Relaxed structures: Sn3Ge3Si4

One point defect at a time was put into Sn3Ge3Si4: Si vacancy (next to 3 Ge and 1 Sn); Ge vacancy (next to 1 Ge and 3 Sn). The perfect cell has 30 atoms. Its lattice was held, and the atoms relaxed.

Sn3Ge3Si4 (Cm), relaxed in PBE (VASP):
{"group": "Cm", "cell": {"a": 7.248, "b": 4.185, "c": 17.256, "beta": 98.05}, "sites": [["Ge", "2a", 0.0458, 0.5, 0.6368], ["Ge", "2a", 0.1997, 0.5, 0.0995], ["Ge", "2a", 0.497, 0, 0.4913], ["Si", "2a", 0.1038, 0, 0.3113], ["Si", "2a", 0.1497, 0, 0.4491], ["Si", "2a", 0.3522, 0, 0.0571], ["Si", "2a", 0.4495, 0.5, 0.8487], ["Sn", "2a", 0.2524, 0.5, 0.2568], ["Sn", "2a", 0.301, 0, 0.9033], ["Sn", "2a", 0.3988, 0.5, 0.6959]]}

A neutral Si vacancy (next to 3 Ge and 1 Sn) in Sn3Ge3Si4 (Cm), 30-atom cell, relaxed in PBE (VASP):
29
Lattice="6.277 -3.6241 0 6.277 3.6241 0 -2.0923 1.208 17.0861" pbc="T T T"
Si 2.088 -1.201 0.938
Si 6.269 -1.207 0.938
Ge 2.136 1.243 1.487
Ge 6.233 1.233 1.488
Ge 10.454 1.153 1.487
Sn 2.113 1.226 4.232
Sn 6.257 1.22 4.235
Sn 10.456 1.181 4.232
Si 0.004 0.005 5.216
Si 4.182 -0.006 5.216
Si 8.365 0.003 5.24
Si 0.006 0.007 7.605
Si 4.182 -0.009 7.605
Si 8.361 0.005 7.633
Ge 2.091 -1.193 8.401
Ge 6.264 -1.214 8.401
Ge 4.194 2.41 8.385
Ge 2.093 -1.174 10.933
Ge 6.248 -1.225 10.933
Ge 4.215 2.399 10.919
Sn 6.326 1.18 12.001
Sn 10.414 1.175 12.001
Sn 2.097 1.266 12.001
Si 6.413 1.129 14.657
Si 10.333 1.124 14.655
Si 2.1 1.362 14.655
Sn 0.007 0 15.413
Sn 4.189 -0.006 15.413
Sn 8.373 -0.002 16.18

A neutral Ge vacancy (next to 1 Ge and 3 Sn) in Sn3Ge3Si4 (Cm), 30-atom cell, relaxed in PBE (VASP):
29
Lattice="6.277 -3.6241 0 6.277 3.6241 0 -2.0923 1.208 17.0861" pbc="T T T"
Si 2.072 -1.196 0.947
Si 6.281 -1.2 0.941
Si 4.18 2.408 0.941
Ge 4.181 -2.414 1.671
Ge 2.089 1.215 1.696
Ge 6.269 1.207 1.696
Sn 4.209 -2.43 4.401
Sn 2.103 1.212 4.421
Sn 6.279 1.197 4.421
Si 0.03 -0.018 5.384
Si 4.179 -0.024 5.37
Si 8.387 0.016 5.37
Si 4.211 -0.021 7.75
Si 8.401 -0.012 7.75
Si 0.035 -0.02 7.769
Ge 6.306 -1.218 8.49
Ge 4.208 2.396 8.49
Ge 2.136 -1.233 8.588
Ge 6.276 -1.175 11.007
Ge 4.156 2.401 11.007
Sn 3.759 -2.17 11.681
Sn 2.05 0.744 11.757
Sn 6.658 1.476 11.757
Si 4.142 -2.392 14.368
Si 2.074 1.196 14.414
Si 6.278 1.23 14.414
Sn -0.031 0.018 15.366
Sn 4.172 0.004 15.363
Sn 8.359 0.009 15.363
